Relaxed structures: Ti4CoNiAl5

Biaxial strain was applied to Ti4CoNiAl5 in the (010) plane. Positive strain is tensile. Indices refer to the conventional cell of the ordered crystal (Pm). The atoms and the rest of the lattice relaxed, so that the only stress is the imposed one.

Ti4CoNiAl5 (Pm), relaxed in HISS:
{"group": "Pm", "cell": {"a": 6.78, "b": 2.921, "c": 8.367, "beta": 94.04}, "sites": [["Al", "1b", 0.0446, 0.5, 0.3294], ["Al", "1b", 0.3388, 0.5, 0.8563], ["Al", "1b", 0.6588, 0.5, 0.1451], ["Al", "1b", 0.9575, 0.5, 0.6705], ["Al", "1b", 0.999, 0.5, 0.0003], ["Co", "1b", 0.5782, 0.5, 0.6368], ["Ni", "1b", 0.4207, 0.5, 0.3622], ["Ti", "1a", 0.2846, 0, 0.5664], ["Ti", "1a", 0.3153, 0, 0.1369], ["Ti", "1a", 0.6826, 0, 0.8564], ["Ti", "1a", 0.7199, 0, 0.4398]]}

Ti4CoNiAl5 (Pm), -1% biaxial strain in the (010) plane, relaxed in r2SCAN:
{"group": "Pm", "cell": {"a": 6.731, "b": 2.992, "c": 8.276, "beta": 94.39}, "sites": [["Al", "1b", 0.0442, 0.5, 0.3296], ["Al", "1b", 0.3378, 0.5, 0.8572], ["Al", "1b", 0.6599, 0.5, 0.1434], ["Al", "1b", 0.9585, 0.5, 0.6714], ["Al", "1b", 0.9981, 0.5, 0.0004], ["Co", "1b", 0.577, 0.5, 0.6359], ["Ni", "1b", 0.422, 0.5, 0.3608], ["Ti", "1a", 0.2848, 0, 0.5677], ["Ti", "1a", 0.314, 0, 0.1403], ["Ti", "1a", 0.6825, 0, 0.8528], ["Ti", "1a", 0.7211, 0, 0.4406]]}

Ti4CoNiAl5 (Pm), -1% biaxial strain in the (010) plane, relaxed in PBEsol:
{"group": "Pm", "cell": {"a": 6.708, "b": 2.976, "c": 8.246, "beta": 94.41}, "sites": [["Al", "1b", 0.044, 0.5, 0.3302], ["Al", "1b", 0.3393, 0.5, 0.858], ["Al", "1b", 0.6586, 0.5, 0.1427], ["Al", "1b", 0.9588, 0.5, 0.6708], ["Al", "1b", 0.998, 0.5, 0.0003], ["Co", "1b", 0.5772, 0.5, 0.6357], ["Ni", "1b", 0.4219, 0.5, 0.3612], ["Ti", "1a", 0.2853, 0, 0.5689], ["Ti", "1a", 0.3126, 0, 0.1404], ["Ti", "1a", 0.6837, 0, 0.8521], ["Ti", "1a", 0.7206, 0, 0.4399]]}

Ti4CoNiAl5 (Pm), -1% biaxial strain in the (010) plane, relaxed in HSE06:
{"group": "Pm", "cell": {"a": 6.74, "b": 2.961, "c": 8.302, "beta": 94.11}, "sites": [["Al", "1b", 0.0445, 0.5, 0.3298], ["Al", "1b", 0.339, 0.5, 0.8571], ["Al", "1b", 0.6583, 0.5, 0.1438], ["Al", "1b", 0.9583, 0.5, 0.6708], ["Al", "1b", 0.9983, 0.5, 0.0004], ["Co", "1b", 0.5782, 0.5, 0.6361], ["Ni", "1b", 0.4209, 0.5, 0.3617], ["Ti", "1a", 0.2852, 0, 0.568], ["Ti", "1a", 0.3141, 0, 0.1381], ["Ti", "1a", 0.6828, 0, 0.8539], ["Ti", "1a", 0.7205, 0, 0.4404]]}

Ti4CoNiAl5 (Pm), -1% biaxial strain in the (010) plane, relaxed in HISS:
{"group": "Pm", "cell": {"a": 6.712, "b": 2.94, "c": 8.283, "beta": 94.03}, "sites": [["Al", "1b", 0.0447, 0.5, 0.3294], ["Al", "1b", 0.3384, 0.5, 0.8561], ["Al", "1b", 0.6596, 0.5, 0.1452], ["Al", "1b", 0.9574, 0.5, 0.6707], ["Al", "1b", 0.999, 0.5, 0.0004], ["Co", "1b", 0.5783, 0.5, 0.6368], ["Ni", "1b", 0.4204, 0.5, 0.3615], ["Ti", "1a", 0.2832, 0, 0.5662], ["Ti", "1a", 0.3161, 0, 0.1371], ["Ti", "1a", 0.682, 0, 0.8571], ["Ti", "1a", 0.721, 0, 0.4395]]}

Ti4CoNiAl5 (Pm), -2% biaxial strain in the (010) plane, relaxed in r2SCAN:
{"group": "Pm", "cell": {"a": 6.663, "b": 3.019, "c": 8.193, "beta": 94.39}, "sites": [["Al", "1b", 0.044, 0.5, 0.33], ["Al", "1b", 0.3384, 0.5, 0.8576], ["Al", "1b", 0.6598, 0.5, 0.1431], ["Al", "1b", 0.9585, 0.5, 0.671], ["Al", "1b", 0.9983, 0.5, 0.0003], ["Co", "1b", 0.5773, 0.5, 0.6361], ["Ni", "1b", 0.4215, 0.5, 0.3604], ["Ti", "1a", 0.2839, 0, 0.5678], ["Ti", "1a", 0.3142, 0, 0.1406], ["Ti", "1a", 0.6824, 0, 0.8528], ["Ti", "1a", 0.7216, 0, 0.4404]]}

Ti4CoNiAl5 (Pm), -2% biaxial strain in the (010) plane, relaxed in PBEsol:
{"group": "Pm", "cell": {"a": 6.64, "b": 3.003, "c": 8.162, "beta": 94.41}, "sites": [["Al", "1b", 0.0438, 0.5, 0.3305], ["Al", "1b", 0.3398, 0.5, 0.8584], ["Al", "1b", 0.6585, 0.5, 0.1424], ["Al", "1b", 0.9588, 0.5, 0.6704], ["Al", "1b", 0.9981, 0.5, 0.0003], ["Co", "1b", 0.5774, 0.5, 0.6359], ["Ni", "1b", 0.4215, 0.5, 0.3608], ["Ti", "1a", 0.2844, 0, 0.5689], ["Ti", "1a", 0.3128, 0, 0.1407], ["Ti", "1a", 0.6837, 0, 0.852], ["Ti", "1a", 0.7212, 0, 0.4397]]}

Ti4CoNiAl5 (Pm), -2% biaxial strain in the (010) plane, relaxed in HSE06:
{"group": "Pm", "cell": {"a": 6.672, "b": 2.992, "c": 8.218, "beta": 94.11}, "sites": [["Al", "1b", 0.0444, 0.5, 0.3302], ["Al", "1b", 0.3392, 0.5, 0.8573], ["Al", "1b", 0.6583, 0.5, 0.1434], ["Al", "1b", 0.9585, 0.5, 0.6707], ["Al", "1b", 0.998, 0.5, 0.0004], ["Co", "1b", 0.578, 0.5, 0.6359], ["Ni", "1b", 0.4207, 0.5, 0.3607], ["Ti", "1a", 0.2856, 0, 0.5682], ["Ti", "1a", 0.3142, 0, 0.1387], ["Ti", "1a", 0.6823, 0, 0.853], ["Ti", "1a", 0.7207, 0, 0.4412]]}

Ti4CoNiAl5 (Pm), -2% biaxial strain in the (010) plane, relaxed in HISS:
{"group": "Pm", "cell": {"a": 6.644, "b": 2.96, "c": 8.199, "beta": 94.03}, "sites": [["Al", "1b", 0.0446, 0.5, 0.3295], ["Al", "1b", 0.3383, 0.5, 0.8561], ["Al", "1b", 0.66, 0.5, 0.1451], ["Al", "1b", 0.9574, 0.5, 0.6707], ["Al", "1b", 0.9991, 0.5, 0.0004], ["Co", "1b", 0.5784, 0.5, 0.6368], ["Ni", "1b", 0.4202, 0.5, 0.361], ["Ti", "1a", 0.2819, 0, 0.5662], ["Ti", "1a", 0.3165, 0, 0.1373], ["Ti", "1a", 0.6817, 0, 0.8576], ["Ti", "1a", 0.7219, 0, 0.4392]]}

Ti4CoNiAl5 (Pm), -3% biaxial strain in the (010) plane, relaxed in r2SCAN:
{"group": "Pm", "cell": {"a": 6.595, "b": 3.049, "c": 8.109, "beta": 94.39}, "sites": [["Al", "1b", 0.0437, 0.5, 0.3305], ["Al", "1b", 0.3393, 0.5, 0.8581], ["Al", "1b", 0.6593, 0.5, 0.1426], ["Al", "1b", 0.9587, 0.5, 0.6704], ["Al", "1b", 0.9983, 0.5, 0.0003], ["Co", "1b", 0.5777, 0.5, 0.6363], ["Ni", "1b", 0.421, 0.5, 0.3601], ["Ti", "1a", 0.2832, 0, 0.5681], ["Ti", "1a", 0.3141, 0, 0.141], ["Ti", "1a", 0.6826, 0, 0.8525], ["Ti", "1a", 0.7221, 0, 0.4401]]}

Ti4CoNiAl5 (Pm), -3% biaxial strain in the (010) plane, relaxed in PBEsol:
{"group": "Pm", "cell": {"a": 6.572, "b": 3.035, "c": 8.079, "beta": 94.41}, "sites": [["Al", "1b", 0.0435, 0.5, 0.3311], ["Al", "1b", 0.3408, 0.5, 0.8589], ["Al", "1b", 0.6579, 0.5, 0.1419], ["Al", "1b", 0.959, 0.5, 0.6697], ["Al", "1b", 0.9982, 0.5, 0.0002], ["Co", "1b", 0.5778, 0.5, 0.6361], ["Ni", "1b", 0.421, 0.5, 0.3606], ["Ti", "1a", 0.2838, 0, 0.5693], ["Ti", "1a", 0.3126, 0, 0.1412], ["Ti", "1a", 0.6839, 0, 0.8517], ["Ti", "1a", 0.7216, 0, 0.4394]]}

Ti4CoNiAl5 (Pm), -3% biaxial strain in the (010) plane, relaxed in HSE06:
{"group": "Pm", "cell": {"a": 6.604, "b": 3.018, "c": 8.134, "beta": 94.11}, "sites": [["Al", "1b", 0.0442, 0.5, 0.3305], ["Al", "1b", 0.3394, 0.5, 0.8575], ["Al", "1b", 0.6585, 0.5, 0.1433], ["Al", "1b", 0.9585, 0.5, 0.6705], ["Al", "1b", 0.9981, 0.5, 0.0004], ["Co", "1b", 0.5782, 0.5, 0.636], ["Ni", "1b", 0.4203, 0.5, 0.3603], ["Ti", "1a", 0.2845, 0, 0.5682], ["Ti", "1a", 0.3146, 0, 0.1392], ["Ti", "1a", 0.6821, 0, 0.853], ["Ti", "1a", 0.7214, 0, 0.4411]]}

Ti4CoNiAl5 (Pm), -3% biaxial strain in the (010) plane, relaxed in HISS:
{"group": "Pm", "cell": {"a": 6.576, "b": 2.982, "c": 8.115, "beta": 94.03}, "sites": [["Al", "1b", 0.0445, 0.5, 0.3298], ["Al", "1b", 0.3386, 0.5, 0.8564], ["Al", "1b", 0.66, 0.5, 0.1448], ["Al", "1b", 0.9574, 0.5, 0.6705], ["Al", "1b", 0.9991, 0.5, 0.0004], ["Co", "1b", 0.5786, 0.5, 0.6368], ["Ni", "1b", 0.4199, 0.5, 0.3606], ["Ti", "1a", 0.2808, 0, 0.5664], ["Ti", "1a", 0.3167, 0, 0.1375], ["Ti", "1a", 0.6818, 0, 0.858], ["Ti", "1a", 0.7226, 0, 0.4388]]}

Ti4CoNiAl5 (Pm), -3% biaxial strain in the (010) plane, other dimensions held, relaxed in r2SCAN:
{"group": "Pm", "cell": {"a": 6.595, "b": 2.969, "c": 8.109, "beta": 94.39}, "sites": [["Al", "1b", 0.0437, 0.5, 0.3291], ["Al", "1b", 0.3369, 0.5, 0.8571], ["Al", "1b", 0.6615, 0.5, 0.1435], ["Al", "1b", 0.9587, 0.5, 0.6719], ["Al", "1b", 0.9983, 0.5, 0.0003], ["Co", "1b", 0.5774, 0.5, 0.6365], ["Ni", "1b", 0.4216, 0.5, 0.3603], ["Ti", "1a", 0.2816, 0, 0.5679], ["Ti", "1a", 0.3145, 0, 0.1391], ["Ti", "1a", 0.6823, 0, 0.8545], ["Ti", "1a", 0.7235, 0, 0.4398]]}

Ti4CoNiAl5 (Pm), -3% biaxial strain in the (010) plane, other dimensions held, relaxed in PBEsol:
{"group": "Pm", "cell": {"a": 6.572, "b": 2.951, "c": 8.079, "beta": 94.41}, "sites": [["Al", "1b", 0.0435, 0.5, 0.3296], ["Al", "1b", 0.3382, 0.5, 0.8579], ["Al", "1b", 0.6602, 0.5, 0.1428], ["Al", "1b", 0.9589, 0.5, 0.6713], ["Al", "1b", 0.9982, 0.5, 0.0003], ["Co", "1b", 0.5775, 0.5, 0.6364], ["Ni", "1b", 0.4216, 0.5, 0.3607], ["Ti", "1a", 0.2818, 0, 0.569], ["Ti", "1a", 0.3132, 0, 0.1393], ["Ti", "1a", 0.6835, 0, 0.8539], ["Ti", "1a", 0.7233, 0, 0.439]]}

Ti4CoNiAl5 (Pm), -3% biaxial strain in the (010) plane, other dimensions held, relaxed in HSE06:
{"group": "Pm", "cell": {"a": 6.604, "b": 2.93, "c": 8.134, "beta": 94.11}, "sites": [["Al", "1b", 0.0442, 0.5, 0.3289], ["Al", "1b", 0.3373, 0.5, 0.8565], ["Al", "1b", 0.6608, 0.5, 0.1445], ["Al", "1b", 0.958, 0.5, 0.6716], ["Al", "1b", 0.9987, 0.5, 0.0004], ["Co", "1b", 0.5784, 0.5, 0.6368], ["Ni", "1b", 0.4207, 0.5, 0.3611], ["Ti", "1a", 0.2808, 0, 0.5679], ["Ti", "1a", 0.3154, 0, 0.1369], ["Ti", "1a", 0.6822, 0, 0.8565], ["Ti", "1a", 0.7235, 0, 0.4391]]}

Ti4CoNiAl5 (Pm), -3% biaxial strain in the (010) plane, other dimensions held, relaxed in HISS:
{"group": "Pm", "cell": {"a": 6.576, "b": 2.921, "c": 8.115, "beta": 94.03}, "sites": [["Al", "1b", 0.0445, 0.5, 0.3288], ["Al", "1b", 0.337, 0.5, 0.8557], ["Al", "1b", 0.6615, 0.5, 0.1455], ["Al", "1b", 0.9574, 0.5, 0.6715], ["Al", "1b", 0.9991, 0.5, 0.0004], ["Co", "1b", 0.5785, 0.5, 0.6371], ["Ni", "1b", 0.4202, 0.5, 0.3607], ["Ti", "1a", 0.2802, 0, 0.5666], ["Ti", "1a", 0.3169, 0, 0.1361], ["Ti", "1a", 0.6814, 0, 0.8587], ["Ti", "1a", 0.7234, 0, 0.4389]]}
